Crystal record: BaSr2PdO5 (Immm)

The starting structure is a calculated one, made by putting other elements into a structure from the Materials Project or the Crystallography Open Database and relaxing it with the learned potential PET-OMat.

We optimised the atoms and lattice with plane-wave r2SCAN in VASP, keeping the symmetry. We then ran r2SCAN-L (VASP) on the result. For comparison we relaxed it with PBEsol (VASP) and the machine-learned potential PET-MAD-S 1.6.

Computing times, on virtual CPUs of a shared Intel Xeon server
Method | k-points | One run
r2SCAN (VASP) | 8×8×8 | not given
r2SCAN (GPAW) | 8×8×8 | 29 min on 8 CPUs
PBEsol (VASP) | 8×8×8 | not given
r2SCAN-L (VASP) | 8×8×8 | not given
PET-MAD-S 1.6 | n/a | under 1 s on 1 CPU
PBEsol+DMFT (w2dynamics) | 10×10×10 | not given
One run is the wall time to compute the 9-atom cell from scratch, at fixed geometry with those k-points, plus any analysis of its bands, orbitals and charges, which differs between methods. DMFT's k-points and times are for primitive cells, which can have fewer atoms, and one run covers its bands and all the iterations of its loop.

A machine-learned potential finds that this structure, once disturbed, distorts and gains at least 8 meV per atom. r2SCAN-L is an orbital-free form of r2SCAN, which takes the density's Laplacian in place of the kinetic energy density. The density of states is a broadened average over interpolated bands, and can be 20% or more from the value at the Fermi level itself.

Property | Method and value
Formation energy (eV/atom) | r2SCAN gives −2.292, PBEsol gives −2.153
Volume per atom (Å³) | r2SCAN gives 15.33, PBEsol gives 14.99, PET-MAD-S 1.6 gives 15.32
Bulk modulus (GPa) | PET-MAD-S 1.6 gives 105
Density of states at E_F (states/eV per atom) | r2SCAN gives 0.18, PBEsol gives 0.38, r2SCAN-L gives 0.29

It has no band gap in r2SCAN, and the states at the Fermi level are mainly Pd d and O p. Dynamical mean-field theory (PBEsol+DMFT in w2dynamics; U = 5.2 eV and J = 0.7 eV on Pd d; a static U of 8 eV on O p) describes the paramagnet at 600 K. Such results depend on U and J, and a gap is typically 0.6 eV off. The paramagnet is an insulator, whose states are 47% Pd d just below the gap and 71% just above. It has a gap of about 0.7 eV and no large unscreened d moment.

At 0 K, PET-MAD-S 1.6 finds it unstable, with imaginary vibration at the zone centre (down to 260i cm⁻¹).

data_BaSr2PdO5
_symmetry_space_group_name_H-M 'Immm'
_symmetry_Int_Tables_number 71
_cell_length_a 3.953
_cell_length_b 5.949
_cell_length_c 11.737
_cell_angle_alpha 90
_cell_angle_beta 90
_cell_angle_gamma 90
loop_
_atom_site_label
_atom_site_fract_x
_atom_site_fract_y
_atom_site_fract_z
O1 0 0.5 0
O2 0 0.236 0.3727
Sr1 0 0.5 0.2106
Pd1 0 0 0.5
Ba1 0 0 0